Relaxed structures: CaSnO3

In CaSnO3, one Sn atom in 6 was replaced by Se or Mo. All runs used one cell of 30 atoms, in which the atoms and the lattice relaxed.

Se substituting for Sn in CaSnO3 (R-3), 1 in 6, relaxed in r2SCAN:
30
Lattice="2.7531 -4.8304 0.0119 2.7186 4.8106 0.0129 0.0688 0.0016 15.2998" pbc="T T T"
Sn 2.779 -1.624 0.205
O 2.108 0.07 1.173
O 4.371 1.766 1.192
O 1.804 2.923 1.179
Ca 2.727 4.806 2.088
Ca 2.753 1.606 2.986
O 0.954 -1.334 3.942
O 3.422 -3.312 3.951
O 3.846 -0.174 3.951
Sn 2.738 -1.617 4.911
Sn 5.467 -0.004 5.297
O 2.087 -3.122 6.259
O 4.339 -1.425 6.272
O 1.762 -0.285 6.28
Ca 2.707 1.629 7.13
Ca 2.68 -1.574 8.107
O 3.354 2.848 8.922
O 3.818 0.208 9.114
O 0.941 1.413 9.074
Se 5.398 0.17 9.985
Sn 2.729 1.692 10.434
O 4.696 1.325 11.218
O 1.827 0.213 11.407
O 2.14 3.217 11.561
Ca 2.831 -1.59 12.345
Ca 0.155 -0.03 13.138
O 1.228 -1.795 14.147
O 3.78 -2.99 14.188
O 3.531 -0.11 14.16
Sn 2.829 1.577 15.118

Se substituting for Sn in CaSnO3 (R-3), 1 in 6, relaxed in PBEsol:
30
Lattice="2.7431 -4.8042 0.0057 2.7276 4.7952 0.0066 0.0341 0.0014 15.2236" pbc="T T T"
Sn 2.762 -1.609 0.192
O 2.088 0.084 1.163
O 4.367 1.756 1.175
O 1.806 2.924 1.169
Ca 2.733 4.79 2.084
Ca 2.748 1.602 2.973
O 3.415 -3.3 3.91
O 0.947 -1.332 3.906
O 3.848 -0.165 3.91
Sn 2.737 -1.606 4.881
Sn 5.468 0.001 5.272
O 2.073 -3.103 6.239
O 4.344 -1.43 6.245
O 1.778 -0.273 6.254
Ca 2.722 1.617 7.125
Ca 2.693 -1.576 8.074
O 3.366 2.923 8.896
O 0.982 1.417 9.028
O 3.755 0.223 9.064
Se 5.415 0.115 9.97
Sn 2.717 1.661 10.35
O 4.642 1.311 11.211
O 1.713 0.205 11.334
O 2.109 3.251 11.436
Ca 2.786 -1.583 12.248
Ca 0.091 -0.02 13.098
O 1.181 -1.782 14.045
O 3.731 -2.956 14.072
O 3.471 -0.106 14.052
Sn 2.787 1.582 15.025

Mo substituting for Sn in CaSnO3 (R-3), 1 in 6, spin-polarized, relaxed in r2SCAN:
30
Lattice="2.751 -4.7649 0 2.751 4.7649 0 0 0 15.2278" pbc="T T T"
Sn 2.751 -1.588 0.176
O 2.085 0.093 1.152
O 4.379 1.759 1.152
O 1.789 2.913 1.152
Ca 0 0 2.095
Ca 2.751 1.588 2.985
O 3.419 -3.27 3.927
O 0.96 -1.326 3.927
O 3.874 -0.169 3.927
Sn 2.751 -1.588 4.902
Sn 0 0 5.279
O 2.084 -3.081 6.251
O 4.378 -1.419 6.251
O 1.791 -0.264 6.251
Ca 2.751 1.588 7.18
Ca 2.751 -1.588 8.092
O 3.746 0.261 9.012
O 1.104 1.39 9.012
O 3.403 3.113 9.012
Mo 0 0 9.979
Sn 2.751 1.588 10.341
O 1.623 0.148 11.28
O 4.562 1.331 11.28
O 2.068 3.285 11.28
Ca 2.751 -1.588 12.234
Ca 0 0 13.098
O 3.714 -2.914 14.053
O 1.122 -1.759 14.053
O 3.418 -0.092 14.053
Sn 2.751 1.588 15.031

Mo substituting for Sn in CaSnO3 (R-3), 1 in 6, spin-polarized, relaxed in PBEsol:
30
Lattice="2.7513 -4.7654 0 2.7513 4.7654 0 0 0 15.1355" pbc="T T T"
Sn 2.751 -1.588 0.179
O 2.08 0.097 1.155
O 4.378 1.753 1.155
O 1.796 2.916 1.155
Ca 0 0 2.083
Ca 2.751 1.588 2.972
O 3.424 -3.276 3.896
O 0.954 -1.327 3.896
O 3.877 -0.162 3.896
Sn 2.751 -1.588 4.87
Sn 0 0 5.261
O 2.079 -3.076 6.231
O 4.376 -1.427 6.231
O 1.799 -0.262 6.231
Ca 2.751 1.588 7.142
Ca 2.751 -1.588 8.058
O 3.759 0.257 8.95
O 1.095 1.382 8.95
O 3.401 3.127 8.95
Mo 0 0 9.91
Sn 2.751 1.588 10.289
O 1.609 0.127 11.207
O 4.588 1.33 11.207
O 2.057 3.309 11.207
Ca 2.751 -1.588 12.153
Ca 0 0 13.013
O 3.709 -2.915 13.951
O 1.124 -1.754 13.951
O 3.421 -0.096 13.951
Sn 2.751 1.588 14.931
